Crystal record: MgHgSn2As2P2 (C2)

This crystal was derived from MgHgSn2As4 (I-4) by replacing 50% of the As by P in an ordered pattern.

Method
We optimised the atoms and lattice with plane-wave r2SCAN in our DFT code, keeping the symmetry. For comparison we relaxed it with the hybrid HSE06 (VASP) and PBEsol (our DFT code).

Computing times, on virtual CPUs of a shared AMD EPYC server
Method | k-points | One run
r2SCAN (our DFT code) | 6×6×6 | 2.3 min on 1 CPU
r2SCAN (VASP) | 6×6×6 | not given
PBEsol (our DFT code) | 6×6×6 | 1.8 min on 1 CPU
SCAN (VASP) | 6×6×6 | not given
MGGAC (VASP) | 6×6×6 | not given
HSEsol (our DFT code) | 3×3×3 | 90 s on 1 CPU
HSE06 (VASP) | 3×3×3 | not given
One run is the wall time to compute the 8-atom cell from scratch, at fixed geometry with those k-points, plus any analysis of its bands, orbitals and charges, which differs between methods. Semilocal runs correct the energies, forces and stresses of HSEsol (our DFT code) and HSE06 (VASP) for a coarse k-mesh, and a single run's time leaves them out.

Spin-orbit coupling is left out of the properties listed below, though the crystal holds Hg. The formation energy's elemental references include orthorhombic P. The HSE06 k-mesh is coarse, which can put its gap about 0.05 eV off.

Structure
data_MgHgSn2As2P2
_symmetry_space_group_name_H-M 'C2'
_symmetry_Int_Tables_number 5
_cell_length_a 8.476
_cell_length_b 11.777
_cell_length_c 5.964
_cell_angle_alpha 90
_cell_angle_beta 134.45
_cell_angle_gamma 90
loop_
_atom_site_label
_atom_site_fract_x
_atom_site_fract_y
_atom_site_fract_z
Mg1 0 0.0096 0
As1 0.2475 0.8766 0.0031
P1 0.2614 0.1238 0.5078
Sn1 0 0.5017 0
Sn2 0 0.7505 0.5
Hg1 0 0.2375 0.5

Properties
Band gap (eV): r2SCAN gives 0.56, HSE06 gives 0.90, PBEsol gives 0.16
Formation energy (eV/atom): r2SCAN gives −0.221, HSE06 gives −0.215, PBEsol gives −0.137
Volume per atom (Å³): r2SCAN gives 26.56, HSE06 gives 26.45, PBEsol gives 26.26
Bulk modulus (GPa): PBEsol gives 57
Harmonic-mean electron mass (m_e): r2SCAN gives 0.051

In r2SCAN the gap is direct; the valence edge is mainly As p and P p. MGGAC in the program VASP disagrees on the band gap, giving 1.32 eV.

Stability
At 0 K, r2SCAN finds no imaginary vibration at the zone centre. Its r2SCAN energy of mixing from MgHgSn2As4 and MgHgSn2P4 in the I-4 structure is +3 meV/atom.